RbCoNb2O7 (P2/c)

The starting structure is that of CsCrV2O7 (P2/c), with Cr replaced by Co, Cs replaced by Rb, and V replaced by Nb.

VASP relaxed the atoms and the lattice in PBE+U, with PBE PAW potentials (O, Co, Rb_sv, Nb_pv), a 520 eV cutoff, Gaussian smearing of 0.05 eV, U = 3.32 eV on Co d and 3×5×3 k-points along the computed cell's own vectors. r2SCAN was run once at that geometry, with no U, from the same starting spins. The spins are collinear and spin–orbit coupling is left out, so no moment has an orbital part. An atom's moment is the part within a sphere round it, so the atoms' moments needn't add up to the cell's.

Computing times, on virtual CPUs of a shared server
Method | k-points | Work | Runs | Total CPU time
PBE+U (VASP) | 3×5×3 | 1 cell of 22 atoms, relaxed | 12 | 6.9 h
r2SCAN (VASP) | 3×5×3 | 1 cell of 22 atoms, fixed geometry | 1 | 58 min
A total includes any relaxation, mostly from another method's geometry, and further runs for band edges, spin states, other properties or references, whose cells and meshes can differ.

The PBE+U formation energy is against the pure elements, each relaxed by the same method but with no U on Co. It includes the fitted corrections of Wang et al. (2021) that the Materials Project uses: −0.687 eV for each O and −1.638 eV for each Co. In a test on known compounds, such values lay typically 0.05 eV per atom from measured enthalpies, and over 0.18 in one case of ten. It doesn't show whether the crystal is stable against other compounds.

The crystal is monoclinic, P2/c (No. 13), with a = 9.520 Å, b = 4.822 Å, c = 7.115 Å, β = 101.4°. These and the sites are of the conventional cell, and the computed one has 22 atoms.

Element | Site | Position | Spin moment in PBE+U (μB) | Spin moment in r2SCAN (μB)
O | 4g | 0.3481, 0.1132, 0.8882 | 0.00 | 0.00
O | 4g | 0.0997, 0.1732, 0.1097 | 0.00 | 0.00
O | 4g | 0.1815, 0.3387, 0.4944 | 0.00 | 0.00
O | 2e | 0, 0.6906, 1/4 | 0.00 | 0.00
Co | 2c | 0, 1/2, 0 | 0.00 | 0.00
Rb | 2f | 1/2, 0.3902, 1/4 | 0.00 | 0.00
Nb | 4g | 0.1668, 0.0072, 0.8730 | 0.00 | 0.00

Property | Method and value
Net spin moment of the 22-atom cell | PBE+U gives 0.00 μB, r2SCAN gives 0.01 μB
Formation energy | PBE+U gives −2.505 eV/atom
Volume | PBE+U gives 14.55 Å³ per atom

In PBE+U the state given has no atom with a moment of 0.1 μB or more, and a gap at the computed k-points. Its spins started with sizes of 0.6 μB on Co and 0.6 μB on Nb. The crystal was first relaxed from a start with parallel spins, and one other pattern of signs was then tried at that geometry. That ended with much the same moments as the first. An order that wasn't tried may lie lower. The same was done from high starting moments on Co, which ended 1 meV per atom higher, with up to 3.1 μB on Co. The relaxation kept the symmetry of the atoms and their starting spins. Any distortions of under 0.02 Å were then averaged out.